Relaxed structures: V7Sn

In V7Sn, every V atom was replaced by Ti, Mn or Nb. Each began in the structure of V7Sn, and the atoms and the lattice relaxed within its symmetry.

V7Sn (I4/mmm), relaxed in PBEsol (our DFT code):
{"group": "I4/mmm", "cell": {"a": 4.26, "c": 12.252}, "sites": [["Sn", "2b", 0, 0, 0.5], ["V", "2a", 0, 0, 0], ["V", "4e", 0, 0, 0.2476], ["V", "8g", 0, 0.5, 0.1381]]}

V7Sn (I4/mmm), relaxed in MS1 (VASP):
{"group": "I4/mmm", "cell": {"a": 4.302, "c": 12.299}, "sites": [["Sn", "2b", 0, 0, 0.5], ["V", "2a", 0, 0, 0], ["V", "4e", 0, 0, 0.2493], ["V", "8g", 0, 0.5, 0.1368]]}

V7Sn (I4/mmm), relaxed in HSE06 (our DFT code):
{"group": "I4/mmm", "cell": {"a": 4.282, "c": 12.211}, "sites": [["Sn", "2b", 0, 0, 0.5], ["V", "2a", 0, 0, 0], ["V", "4e", 0, 0, 0.2492], ["V", "8g", 0, 0.5, 0.1384]]}

V7Sn (I4/mmm), relaxed in HISS (our DFT code):
{"group": "I4/mmm", "cell": {"a": 4.276, "c": 12.102}, "sites": [["Sn", "2b", 0, 0, 0.5], ["V", "2a", 0, 0, 0], ["V", "4e", 0, 0, 0.2497], ["V", "8g", 0, 0.5, 0.1383]]}

V7Sn (I4/mmm), relaxed in rev-vdW-DF2 (CP2K):
{"group": "I4/mmm", "cell": {"a": 4.299, "c": 12.439}, "sites": [["Sn", "2b", 0, 0, 0.5], ["V", "2a", 0, 0, 0], ["V", "4e", 0, 0, 0.2473], ["V", "8g", 0, 0.5, 0.1392]]}

Ti7Sn (I4/mmm), spin-polarized, relaxed in r2SCAN (our DFT code) (doubtful):
{"group": "I4/mmm", "cell": {"a": 4.713, "c": 12.843}, "sites": [["Sn", "2b", 0, 0, 0.5], ["Ti", "2a", 0, 0, 0], ["Ti", "4e", 0, 0, 0.2345], ["Ti", "8g", 0, 0.5, 0.136]]}

Ti7Sn (I4/mmm), spin-polarized, relaxed in HISS (our DFT code) (doubtful):
{"group": "I4/mmm", "cell": {"a": 4.736, "c": 12.706}, "sites": [["Sn", "2b", 0, 0, 0.5], ["Ti", "2a", 0, 0, 0], ["Ti", "4e", 0, 0, 0.2351], ["Ti", "8g", 0, 0.5, 0.1349]]}

Mn7Sn (I4/mmm), spin-polarized, not the ground state, relaxed in r2SCAN (our DFT code) (doubtful):
{"group": "I4/mmm", "cell": {"a": 3.997, "c": 15.419}, "sites": [["Mn", "2a", 0, 0, 0], ["Mn", "4e", 0, 0, 0.2489], ["Mn", "8g", 0, 0.5, 0.1322], ["Sn", "2b", 0, 0, 0.5]]}

Nb7Sn (I4/mmm), relaxed in PBEsol (our DFT code):
{"group": "I4/mmm", "cell": {"a": 4.649, "c": 13.306}, "sites": [["Nb", "2a", 0, 0, 0], ["Nb", "4e", 0, 0, 0.2479], ["Nb", "8g", 0, 0.5, 0.1321], ["Sn", "2b", 0, 0, 0.5]]}

Nb7Sn (I4/mmm), relaxed in MS1 (VASP):
{"group": "I4/mmm", "cell": {"a": 4.679, "c": 13.344}, "sites": [["Nb", "2a", 0, 0, 0], ["Nb", "4e", 0, 0, 0.2484], ["Nb", "8g", 0, 0.5, 0.132], ["Sn", "2b", 0, 0, 0.5]]}

Nb7Sn (I4/mmm), relaxed in HSE06 (our DFT code):
{"group": "I4/mmm", "cell": {"a": 4.68, "c": 13.371}, "sites": [["Nb", "2a", 0, 0, 0], ["Nb", "4e", 0, 0, 0.2478], ["Nb", "8g", 0, 0.5, 0.1324], ["Sn", "2b", 0, 0, 0.5]]}

Nb7Sn (I4/mmm), relaxed in HISS (our DFT code):
{"group": "I4/mmm", "cell": {"a": 4.687, "c": 13.336}, "sites": [["Nb", "2a", 0, 0, 0], ["Nb", "4e", 0, 0, 0.2473], ["Nb", "8g", 0, 0.5, 0.1321], ["Sn", "2b", 0, 0, 0.5]]}

Nb7Sn (I4/mmm), relaxed in rev-vdW-DF2 (CP2K):
{"group": "I4/mmm", "cell": {"a": 4.703, "c": 13.482}, "sites": [["Nb", "2a", 0, 0, 0], ["Nb", "4e", 0, 0, 0.2477], ["Nb", "8g", 0, 0.5, 0.1329], ["Sn", "2b", 0, 0, 0.5]]}

Ti7Sn (I4/mmm), held on the lattice of V7Sn, relaxed in PBEsol (our DFT code):
{"group": "I4/mmm", "cell": {"a": 4.26, "c": 12.251}, "sites": [["Sn", "2b", 0, 0, 0.5], ["Ti", "2a", 0, 0, 0], ["Ti", "4e", 0, 0, 0.2307], ["Ti", "8g", 0, 0.5, 0.1358]]}

Ti7Sn (I4/mmm), held on the lattice of V7Sn, relaxed in r2SCAN (our DFT code):
{"group": "I4/mmm", "cell": {"a": 4.302, "c": 12.289}, "sites": [["Sn", "2b", 0, 0, 0.5], ["Ti", "2a", 0, 0, 0], ["Ti", "4e", 0, 0, 0.2297], ["Ti", "8g", 0, 0.5, 0.1361]]}

Ti7Sn (I4/mmm), held on the lattice of V7Sn, relaxed in HSE06 (our DFT code):
{"group": "I4/mmm", "cell": {"a": 4.282, "c": 12.21}, "sites": [["Sn", "2b", 0, 0, 0.5], ["Ti", "2a", 0, 0, 0], ["Ti", "4e", 0, 0, 0.2286], ["Ti", "8g", 0, 0.5, 0.1366]]}

Ti7Sn (I4/mmm), held on the lattice of V7Sn, relaxed in HISS (our DFT code):
{"group": "I4/mmm", "cell": {"a": 4.277, "c": 12.098}, "sites": [["Sn", "2b", 0, 0, 0.5], ["Ti", "2a", 0, 0, 0], ["Ti", "4e", 0, 0, 0.2282], ["Ti", "8g", 0, 0.5, 0.1371]]}
